RbAsH4 (C2)

RbAsH4 was modelled from RbAsF4 (P1) by replacing F by H.

How was it computed?
Our DFT code relaxed the cell in PBEsol, with our DFT code's soft PAW datasets, plane waves to 420 eV, Gaussian smearing of 0.02 eV. That geometry also served for the hybrid HSE06 (our DFT code) and OFR2 (VASP). A copy was also relaxed with r2SCAN (VASP).

Computing times, on virtual CPUs of a shared AMD EPYC server
Method | k-points | One run
PBEsol (our DFT code) | 7×7×7 | 41 s on 1 CPU
OFR2 (VASP) | 7×7×7 | not given
r2SCAN (VASP) | 7×7×7 | not given
HSE06 (our DFT code) | 4×4×4 | 43 s on 1 CPU
DSH (our DFT code) | 4×4×4 | 61 s on 1 CPU
RPA@r2SCAN (VASP) | n/a | not given
One run is the wall time to compute the 6-atom cell from scratch, at fixed geometry with those k-points, plus any analysis of its bands, orbitals and charges, which differs between methods. One run of DSH (our DFT code) leaves out the run for its permittivity. The RPA's time for a cell covers about twenty starts of its program, on the primitive cell and several k-meshes, which count as one run.

OFR2 is an orbital-free form of r2SCAN, made for metals, which takes the density's Laplacian in place of the kinetic energy density. OFR2 typically makes a semiconductor's gap 1.0 eV too narrow.

What does the calculation predict?
Property | Method and value
Band gap (eV) | PBEsol gives 1.59, HSE06 gives 2.65, OFR2 gives 1.91, r2SCAN gives 1.99
Formation energy (eV/atom) | PBEsol gives 0.018, r2SCAN gives −0.003
Volume per atom (Å³) | PBEsol gives 17.15, r2SCAN gives 17.67
Harmonic-mean electron mass (m_e) | PBEsol gives 0.444, r2SCAN gives 0.477
Harmonic-mean hole mass (m_e) | PBEsol gives 0.71, r2SCAN gives 0.92
Highest TO phonon at Γ (cm⁻¹) | PBEsol gives 2061

In PBEsol the gap is indirect; the valence edge is mainly H s. The hybrid DSH in our DFT code disagrees on the band gap, giving 3.88 eV. The machine-learned potential SevenNet-l3i5 has no result, as it relaxes the crystal to another structure. The cohesive energies that follow leave out zero-point motion and spin-orbit coupling. Auxiliary-field quantum Monte Carlo (AFQMC, in our DFT code with VASP) gives a cohesive energy of 2.17 ± 0.05 eV/atom at the PBEsol geometry, while PBEsol gives 2.23, r2SCAN gives 2.16, Hartree-Fock gives 1.30 and the RPA on Hartree-Fock's orbitals gives 1.95.

What is known of its stability?
At 0 K, PBEsol finds almost no stiffness against one strain. The RPA's numerical error is about 5 meV per atom in a crystal with a clear gap and 15 in one without, or at times three times that, so it doesn't resolve smaller differences. In RPA@r2SCAN (VASP), at the PBEsol geometry and so with some strain energy, this crystal's formation energy from the elements is 0.039 eV/atom.

Where are the atoms?
The crystal is monoclinic (C2). Its primitive cell in extended XYZ format, in Å:
6
Lattice="4.6466 0.1275 0.4366 2.1807 3.7987 0.6449 1.7345 1.0323 6.2022" pbc="T T T"
H 4.224 2.399 5.615
H 5.14 3.64 3.931
H 4.56 2.572 1.982
H 5.213 1.375 3.813
As 4.15 2.479 3.776
Rb 2.299 3.805 0.802

Rb has 6 H at 2.81 to 2.85 Å; As has 4 H at 1.53 to 1.84 Å.